Relaxed structures: Cd2HgS2Te

In Cd2HgS2Te, one S atom in 8 (next to 3 Cd and 1 Hg) was replaced by P or Cl. All runs used one cell of 24 atoms, in which the atoms and the lattice relaxed.

P substituting for S (next to 3 Cd and 1 Hg) in Cd2HgS2Te (P3m1), 1 in 8, spin-polarized, relaxed in r2SCAN (VASP):
{"group": "P3m1", "cell": {"a": 8.56, "c": 10.757}, "sites": [["Cd", "1b", "1/3", "2/3", 0.0034], ["Cd", "1c", "2/3", "1/3", 0.6861], ["Cd", "3d", 0.1663, 0.3326, 0.6953], ["Cd", "3d", 0.3269, 0.1635, 0.002], ["Hg", "1a", 0, 0, 0.2843], ["Hg", "3d", 0.007, 0.5035, 0.3051], ["P", "1a", 0, 0, 0.0612], ["S", "1b", "1/3", "2/3", 0.764], ["S", "3d", 0.3371, 0.1686, 0.7597], ["S", "3d", 0.5003, 0.0007, 0.0708], ["Te", "1c", "2/3", "1/3", 0.4198], ["Te", "3d", 0.1632, 0.3265, 0.4275]]}

P substituting for S (next to 3 Cd and 1 Hg) in Cd2HgS2Te (P3m1), 1 in 8, spin-polarized, relaxed in PBEsol (VASP):
{"group": "P3m1", "cell": {"a": 8.482, "c": 10.664}, "sites": [["Cd", "1b", "1/3", "2/3", 0.0032], ["Cd", "1c", "2/3", "1/3", 0.6857], ["Cd", "3d", 0.1663, 0.3326, 0.6949], ["Cd", "3d", 0.3275, 0.1638, 0.0017], ["Hg", "1a", 0, 0, 0.2855], ["Hg", "3d", 0.007, 0.5035, 0.3052], ["P", "1a", 0, 0, 0.0611], ["S", "1b", "1/3", "2/3", 0.7637], ["S", "3d", 0.3372, 0.1686, 0.7597], ["S", "3d", 0.5004, 0.0007, 0.0709], ["Te", "1c", "2/3", "1/3", 0.4202], ["Te", "3d", 0.1629, 0.3259, 0.4278]]}

Cl substituting for S (next to 3 Cd and 1 Hg) in Cd2HgS2Te (P3m1), 1 in 8, relaxed in r2SCAN (VASP):
{"group": "P3m1", "cell": {"a": 8.723, "c": 10.776}, "sites": [["Cd", "1b", "1/3", "2/3", 0.9986], ["Cd", "1c", "2/3", "1/3", 0.6931], ["Cd", "3d", 0.1691, 0.3382, 0.6897], ["Cd", "3d", 0.3514, 0.1757, 0.99], ["Cl", "1a", 0, 0, 0.0604], ["Hg", "1a", 0, 0, 0.391], ["Hg", "3d", 0.507, 0.0141, 0.3011], ["S", "1b", "1/3", "2/3", 0.7614], ["S", "3d", 0.0005, 0.5003, 0.0648], ["S", "3d", 0.3311, 0.1656, 0.7546], ["Te", "1c", "2/3", "1/3", 0.4261], ["Te", "3d", 0.1776, 0.3551, 0.4228]]}

Cl substituting for S (next to 3 Cd and 1 Hg) in Cd2HgS2Te (P3m1), 1 in 8, relaxed in PBEsol (VASP):
{"group": "P3m1", "cell": {"a": 8.639, "c": 10.691}, "sites": [["Cd", "1b", "1/3", "2/3", 0.9988], ["Cd", "1c", "2/3", "1/3", 0.6934], ["Cd", "3d", 0.1692, 0.3384, 0.6895], ["Cd", "3d", 0.3505, 0.1752, 0.9896], ["Cl", "1a", 0, 0, 0.0603], ["Hg", "1a", 0, 0, 0.3924], ["Hg", "3d", 0.5072, 0.0144, 0.3006], ["S", "1b", "1/3", "2/3", 0.7617], ["S", "3d", 0.0004, 0.5002, 0.0652], ["S", "3d", 0.3311, 0.1655, 0.754], ["Te", "1c", "2/3", "1/3", 0.4269], ["Te", "3d", 0.1785, 0.3571, 0.4233]]}
